Relaxed structures: ZnTe

Hydrostatic pressure was applied to ZnTe. The atoms and the lattice relaxed at each pressure.

ZnTe (P63mc), at 1.5 GPa, relaxed in PBEsol (VASP):
{"group": "P6_3mc", "cell": {"a": 4.239, "c": 6.986}, "sites": [["Te", "2b", "1/3", "2/3", 0.3741], ["Zn", "2b", "1/3", "2/3", 0.0009]]}

ZnTe (P63mc), at 3 GPa, relaxed in PBEsol (VASP):
{"group": "P6_3mc", "cell": {"a": 4.203, "c": 6.932}, "sites": [["Te", "2b", "1/3", "2/3", 0.374], ["Zn", "2b", "1/3", "2/3", 0.001]]}

ZnTe (P63mc), at 6 GPa, relaxed in PBEsol (VASP):
{"group": "P6_3mc", "cell": {"a": 4.141, "c": 6.841}, "sites": [["Te", "2b", "1/3", "2/3", 0.3737], ["Zn", "2b", "1/3", "2/3", 0.0013]]}

ZnTe (P63mc), at 6 GPa, relaxed in r2SCAN (GPAW):
{"group": "P6_3mc", "cell": {"a": 4.157, "c": 6.871}, "sites": [["Te", "2b", "1/3", "2/3", 0.3736], ["Zn", "2b", "1/3", "2/3", 0.0014]]}
